Computed properties of BeHg5Te6 (P3m1)

BeHg5Te6 was built from BeZn5Te6 (P3m1; itself made from ZnTe by substitution) by replacing Zn by Hg.

The geometry is from r2SCAN (VASP, 450 eV cutoff) under symmetry constraints. Single-point runs followed with the hybrid HSE06 (VASP). Values from PBEsol (GPAW) follow a separate relaxation.

Computing times, on virtual CPUs of a shared AMD EPYC server
Method | k-points | One run
r2SCAN (VASP) | 7×7×1 | not given
r2SCAN (GPAW) | 7×7×1 | 2.3 min on 8 CPUs
PBEsol (GPAW) | 7×7×1 | 4.9 min on 2 CPUs
LAK (VASP) | 7×7×1 | not given
TASK (GPAW) | 7×7×1 | 6.6 min on 8 CPUs
Hartree-Fock (VASP) | 4×4×1 | not given
HSE06 (VASP) | 4×4×1 | not given
One run is the wall time to compute the 12-atom cell from scratch, at fixed geometry with those k-points, plus any analysis of its bands, orbitals and charges, which differs between methods.

Spin-orbit coupling is left out of the properties listed below, though the crystal holds Hg and Te.

The crystal is trigonal (P3m1). Its primitive cell in POSCAR format:
BeHg5Te6
1.0
4.5308 0 0
-2.2654 3.9238 0
0 0 22.5797
Be Hg Te
1 5 6
Direct
0.3333 0.6667 0.0013
0.6667 0.3333 0.1573
0.3333 0.6667 0.329
0.6667 0.3333 0.5012
0.3333 0.6667 0.6735
0.6667 0.3333 0.8463
0.3333 0.6667 0.1095
0.6667 0.3333 0.2819
0.3333 0.6667 0.4539
0.6667 0.3333 0.6262
0.3333 0.6667 0.7983
0.6667 0.3333 0.9715

Be has 4 Te at 2.44 to 2.70 Å; Hg has 4 Te at 2.81 to 2.83 Å.

At 0 K, PBEsol finds no imaginary vibration at the zone centre.

Band gap (eV): r2SCAN gives 0.00, HSE06 gives 0.22, PBEsol gives 0.00
Formation energy (eV/atom): r2SCAN gives −0.178, PBEsol gives −0.143
Volume per atom (Å³): r2SCAN gives 33.45, PBEsol gives 32.47
Bulk modulus (GPa): PBEsol gives 43
Shear modulus (GPa): PBEsol gives 14
Debye temperature from elasticity (K): PBEsol gives 145

It has no band gap in r2SCAN. Hartree-Fock typically makes a semiconductor's gap 5.9 eV too wide. Hartree-Fock in the program VASP disagrees on the band gap, giving 5.77 eV.